Crystal record: Ba4Pt (P2/m)

The starting structure is a calculated one from the Open Quantum Materials Database.

Method
We optimised the atoms and lattice with plane-wave PBEsol, keeping the symmetry. For comparison we relaxed it with the hybrid HSE06, the machine-learned potential PET-OMat-S and r2SCAN.

Computing times, on virtual CPUs of a shared Intel Xeon server
Method | k-points | One run
PBEsol | 5×8×5 | 1.8 min on 1 CPU
r2SCAN | 5×8×5 | 89 s on 1 CPU
HSE06 | 4×7×4 | 83 s on 4 CPUs
HISS | 4×7×4 | 1.8 min on 4 CPUs
PET-OMat-S | n/a | under 1 s on 1 CPU
One run is the wall time to compute the 5-atom cell from scratch, at fixed geometry with those k-points, plus any analysis of its bands, orbitals and charges, which differs between methods.

HSE06 tends to make a metal's bands too wide and its moments too large, so a GGA is often nearer to measurement. The density of states is a broadened average over interpolated bands, and can be 20% or more from the value at the Fermi level itself.

Properties
Formation energy (eV/atom): PBEsol gives −0.403, HSE06 gives −0.476, PET-OMat-S gives −0.401, r2SCAN gives −0.468
Volume per atom (Å³): PBEsol gives 50.49, HSE06 gives 55.57, PET-OMat-S gives 54.93, r2SCAN gives 54.86
Bulk modulus (GPa): PBEsol gives 12, PET-OMat-S gives 10, r2SCAN gives 11
Density of states at E_F (states/eV per atom): PBEsol gives 0.79, HSE06 gives 0.62, r2SCAN gives 0.78
Shear modulus (GPa): PBEsol gives 6, PET-OMat-S gives 6, r2SCAN gives 5
Debye temperature from elasticity (K): PBEsol gives 99, PET-OMat-S gives 98, r2SCAN gives 90
Highest phonon at Γ (cm⁻¹): PBEsol gives 108, HSE06 gives 103, PET-OMat-S gives 101, r2SCAN gives 104

It has no band gap in PBEsol. It has none in HSE06 or HISS either.

Stability
At 0 K, PBEsol finds no imaginary vibration at the zone centre.

Structure
data_Ba4Pt
_symmetry_space_group_name_H-M 'P2/m'
_symmetry_Int_Tables_number 10
_cell_length_a 7.341
_cell_length_b 4.548
_cell_length_c 7.563
_cell_angle_alpha 90
_cell_angle_beta 91.01
_cell_angle_gamma 90
loop_
_atom_site_label
_atom_site_fract_x
_atom_site_fract_y
_atom_site_fract_z
Ba1 0.2506 0 0.6868
Ba2 0.2251 0.5 0.17
Pt1 0 0 0